Computed properties of In4BPSb4 (R3m)

In4BPSb4 was built from In4GaPSb4 (R3m; itself made from InSb by substitution) by replacing Ga by B.

Method
The geometry is from r2SCAN (our DFT code, 500 eV cutoff) under symmetry constraints. Values from PBEsol (our DFT code) and the machine-learned potential PET-OMat-S follow a separate relaxation.

Computing times, on virtual CPUs of a shared AMD EPYC server
Method | k-points | One run
r2SCAN (our DFT code) | 8×8×8 | 3.7 min on 1 CPU
PBEsol (our DFT code) | 8×8×8 | 2.1 min on 1 CPU
LAK (VASP) | 8×8×8 | not given
r2SCAN-L (VASP) | 8×8×8 | not given
HSE06 (our DFT code) | 8×8×8 | 83 s on 16 CPUs
PET-OMat-S | n/a | under 1 s on 1 CPU
One run is the wall time to compute the 10-atom cell from scratch, at fixed geometry with those k-points, plus any analysis of its bands, orbitals and charges, which differs between methods.

A machine-learned potential finds that this structure, once disturbed, distorts and gains at least 211 meV per atom. The formation energy's elemental references include orthorhombic P. The density of states is a broadened average over interpolated bands, and can be 20% or more from the value at the Fermi level itself.

Structure
The crystal is trigonal, R3m (No. 160, hexagonal axes), with a = 4.424 Å, c = 54.200 Å. Its sites are P 3a (0, 0, 0.6560); B 3a (0, 0, 0.9984); In 3a (0, 0, 0.3931), 3a (0, 0, 0.7984), 3a (0, 0, 0.2039), 3a (0, 0, 0.6095); Sb 3a (0, 0, 0.0400), 3a (0, 0, 0.4450), 3a (0, 0, 0.8502), 3a (0, 0, 0.2555).

Properties
Method | Formation energy (eV/atom) | Volume per atom (Å³) | Density of states at E_F (states/eV per atom) | Highest phonon at Γ (cm⁻¹)
r2SCAN | 0.176 | 30.63 | 0.12 | n/a
PBEsol | 0.304 | 29.95 | 0.16 | 530
PET-OMat-S | 0.280 | 31.52 | n/a | 506

It has no band gap in r2SCAN. It has none in HSE06 either.

Stability
At 0 K, r2SCAN finds a vibration that is very soft or unstable. In r2SCAN it is unstable against its elements.